Computed properties of Y8PtP3Te4 (R-3m)

The starting structure is a calculated one from the Alexandria database (agm004715914).

Method
We optimised the atoms and lattice with plane-wave r2SCAN in VASP, keeping the symmetry. We then ran the hybrid HSE06 (VASP) on the result. For comparison we relaxed it with PBEsol (GPAW) and the machine-learned potential PET-OMAD-S.

Computing times, on virtual CPUs of a shared Intel Xeon server
Method | k-points | One run
r2SCAN (VASP) | 5×5×5 | not given
PBEsol (GPAW) | 5×5×5 | 5.1 min on 6 CPUs
SCAN+rVV10 (VASP) | 5×5×5 | not given
LAK (VASP) | 5×5×5 | not given
HSE06 (VASP) | 6×6×6 | not given
PET-OMAD-S | n/a | under 1 s on 1 CPU
One run is the wall time to compute the 16-atom cell from scratch, at fixed geometry with those k-points, plus any analysis of its bands, orbitals and charges, which differs between methods. HSE06 (VASP) takes its exact exchange from every second k-point along each axis.

The formation energy's elemental references include orthorhombic P. HSE06 tends to make a metal's bands too wide and its moments too large, so a GGA is often nearer to measurement. The density of states is a broadened average over interpolated bands, and can be 20% or more from the value at the Fermi level itself.

Properties
Property | r2SCAN | PBEsol | PET-OMAD-S | HSE06
Formation energy (eV/atom) | −1.701 | −1.515 | −1.509 | n/a
Bulk modulus (GPa) | n/a | n/a | 73 | n/a
Density of states within 0.4 eV of E_F (states/eV per atom) | 0.50 | 0.50 | n/a | 0.43

Stability
At 0 K, PET-OMAD-S finds no imaginary vibration at the zone centre.

Structure
The crystal is trigonal (R-3m). Its primitive cell in POSCAR format:
Y8PtP3Te4
1.0
4.1656 2.405 7.0164
-4.1656 2.405 7.0164
0 -4.81 7.0164
P Y Te Pt
3 8 4 1
Direct
0.5 0.5 0
0 0.5 0.5
0.5 0 0.5
0.2631 0.2631 0.2631
0.7369 0.7369 0.7369
0.763 0.2614 0.763
0.237 0.7386 0.237
0.763 0.763 0.2614
0.237 0.237 0.7386
0.2614 0.763 0.763
0.7386 0.237 0.237
0.5 0.5 0.5
0 0 0.5
0.5 0 0
0 0.5 0
0 0 0